Crystal record: Ti2PtAu (Cmmm)

Ti2PtAu was derived from Nb2PtAu (Cmmm) by replacing Nb by Ti.

How was it computed?
The geometry is from r2SCAN (our DFT code, 500 eV cutoff) under symmetry constraints. Values from PBEsol (our DFT code) follow a separate relaxation.

Computing times, on virtual CPUs of a shared AMD EPYC server
Method | k-points | One run
r2SCAN (our DFT code) | 9×9×14 | 43 s on 1 CPU
PBEsol (our DFT code) | 9×9×14 | 48 s on 1 CPU
revTPSS (VASP) | 9×9×14 | not given
OFR2 (VASP) | 9×9×14 | not given
HSE06 (our DFT code) | 7×7×11 | 39 s on 4 CPUs
HISS (our DFT code) | 7×7×11 | 46 s on 4 CPUs
PBEsol+DMFT (w2dynamics) | 16×10×10 | not given
One run is the wall time to compute the 4-atom cell from scratch, at fixed geometry with those k-points, plus any analysis of its bands, orbitals and charges, which differs between methods. DMFT's k-points and times are for primitive cells, which can have fewer atoms, and one run covers its bands and all the iterations of its loop.

The plasma energy is the unscreened one, from the bands' slopes on the Fermi surface, which was sampled on a fine grid of its own, and not on the k-mesh. It is not the plasmon's energy, which is shifted by transitions between bands. Among metals that have been measured, Drude fits to optical data mostly come within 10% of such values for simple and noble metals. They are up to about 40% lower for transition metals and their compounds, and lower still for strongly correlated ones. The mean over directions is a root mean square. Spin-orbit coupling can matter with Au and Pt: in tests on metals with 5d elements, it lowered the plasma energy by 5% typically and 17% at most. The resistivity is only the part that phonons cause in a perfect, ordered crystal, by the Boltzmann equation with harmonic phonons and no thermal expansion. In tests, half of 74 compounds measured 1.1 to 2 times r2SCAN's value, or 1.2 to 2.1 times PBEsol's, in part from their defects. A quarter measured more, carbides often several times as much, and a few about a third less than was computed. Spin-orbit coupling is left out, and can matter with Au or Pt: in tests with Ta, W, Re, Ir and Pt, leaving it out put the resistivity 4 to 36% low. The mean over directions is the inverse of the mean conductivity, and is near a polycrystal's value.

Where are the atoms?
The crystal is orthorhombic (Cmmm). Its primitive cell in JSON:
{"lattice_angstrom": [[2.7772, -3.9908, 0.0], [2.7772, 3.9908, 0.0], [0.0, 0.0, 2.8581]], "species": ["Ti", "Ti", "Pt", "Au"], "fractional": [[0.0, 0.5, 0.0], [0.5, 0.0, 0.0], [0.5, 0.5, 0.5], [0.0, 0.0, 0.5]]}

What is known of its stability?
At 0 K, r2SCAN finds no imaginary vibration in a supercell of 80 atoms.

What does the calculation predict?
Formation energy (eV/atom): r2SCAN gives −0.660, PBEsol gives −0.657
Volume per atom (Å³): r2SCAN gives 15.84, PBEsol gives 15.49
Resistivity from phonons at 300 K (mean over directions), in μΩ cm: r2SCAN gives 22.5, PBEsol gives 18.2
Drude plasma energy (mean over directions), in eV: r2SCAN gives 5.64, PBEsol gives 5.70

It has no band gap in r2SCAN, and the states at the Fermi level are mainly Ti d. It has none in HSE06 or HISS either. Dynamical mean-field theory (PBEsol+DMFT in w2dynamics; U = 3.7 eV and J = 0.57 eV on Ti d) describes the paramagnet at 600 K. Such results depend on U and J. The paramagnet is a Fermi liquid. It has a mass enhancement of 1.3 and no large unscreened d moment.